Relaxed structures: Na2CoAlO4

A uniaxial stress strained Na2CoAlO4 along [001]. Positive strain is tensile. Indices refer to the conventional cell of the ordered crystal (C2/m). On the hexagonal axes of the simpler crystal in which Al and Co aren't told apart, [001] is of the type <10-10>. The atoms and the rest of the lattice relaxed, so that the only stress is the imposed one.

Na2CoAlO4 (C2/m), -0.8% uniaxial strain along [001], relaxed in PBEsol (VASP):
{"group": "C2/m", "cell": {"a": 10.63, "b": 2.883, "c": 4.924, "beta": 98.59}, "sites": [["Al", "2b", 0, 0.5, 0], ["Co", "2c", 0, 0, 0.5], ["Na", "4i", 0.247, 0.5, 0.7453], ["O", "4i", 0.0936, 0.5, 0.3622], ["O", "4i", 0.0964, 0, 0.8691]]}

Na2CoAlO4 (C2/m), -1.6% uniaxial strain along [001], relaxed in PBEsol (VASP):
{"group": "C2/m", "cell": {"a": 10.64, "b": 2.889, "c": 4.884, "beta": 98.34}, "sites": [["Al", "2b", 0, 0.5, 0], ["Co", "2c", 0, 0, 0.5], ["Na", "4i", 0.2473, 0.5, 0.7455], ["O", "4i", 0.0936, 0.5, 0.3622], ["O", "4i", 0.0966, 0, 0.869]]}

Na2CoAlO4 (C2/m), -2.4% uniaxial strain along [001], relaxed in PBEsol (VASP):
{"group": "C2/m", "cell": {"a": 10.651, "b": 2.894, "c": 4.845, "beta": 98.07}, "sites": [["Al", "2b", 0, 0.5, 0], ["Co", "2c", 0, 0, 0.5], ["Na", "4i", 0.2475, 0.5, 0.7456], ["O", "4i", 0.0937, 0.5, 0.3621], ["O", "4i", 0.0968, 0, 0.8689]]}

Na2CoAlO4 (C2/m), -2.4% uniaxial strain along [001], other dimensions held, relaxed in PBEsol (VASP):
{"group": "C2/m", "cell": {"a": 10.613, "b": 2.878, "c": 4.845, "beta": 98.6}, "sites": [["Al", "2b", 0, 0.5, 0], ["Co", "2c", 0, 0, 0.5], ["Na", "4i", 0.2474, 0.5, 0.7458], ["O", "4i", 0.0942, 0.5, 0.3633], ["O", "4i", 0.0971, 0, 0.8703]]}
